Hf3TiCu6 (Amm2)

Hf3TiCu6 was modelled from Hf2Pt3 (I4/mmm) by replacing 25% of the Hf by Ti in an ordered pattern, then replacing Pt by Cu.

Method
Structure relaxed by r2SCAN in the program VASP. Relaxed separately: PBEsol (VASP) and the machine-learned potential PET-OMat-S.

Computing times, on virtual CPUs of a shared Intel Xeon server
Method | k-points | One run
r2SCAN (VASP) | 7×7×7 | not given
r2SCAN (GPAW) | 7×7×7 | 22 min on 8 CPUs
PBEsol (VASP) | 7×7×7 | not given
PET-OMat-S | n/a | under 1 s on 1 CPU
One run is the wall time to compute the 10-atom cell from scratch, at fixed geometry with those k-points, plus any analysis of its bands, orbitals and charges, which differs between methods.

r2SCAN tends to overstate a metal's moments. The density of states is a broadened average over interpolated bands, and can be 20% or more from the value at the Fermi level itself. The spins were started parallel, and another order may lie lower.

Structure
The crystal is orthorhombic (Amm2). Its primitive cell in fractional coordinates:
a, b, c = 4.506, 4.507, 7.769 Å; α, β, γ = 106.86°, 90°, 90°
Ti 0 0.3935 0.787
Hf 0.5 0.8936 0.7871
Hf 0.5 0.1081 0.2162
Hf 0 0.6046 0.2092
Cu 0 0.9951 0.9903
Cu 0.5 0.4957 0.9914
Cu 0 0.2131 0.4263
Cu 0.5 0.7102 0.4204
Cu 0.5 0.2937 0.5875
Cu 0 0.7924 0.5848

Properties
Formation energy (eV/atom): r2SCAN gives −0.114, PBEsol gives −0.113, PET-OMat-S gives −0.111
Spin moment per atom (μB): r2SCAN gives 0.19, PBEsol gives 0.05
Volume per atom (Å³): r2SCAN gives 15.10, PBEsol gives 14.79, PET-OMat-S gives 15.38
Density of states at E_F (states/eV per atom): r2SCAN gives 0.52, PBEsol gives 0.81

It has no band gap in r2SCAN.

Stability
At 0 K, PET-OMat-S finds a vibration that is very soft or unstable.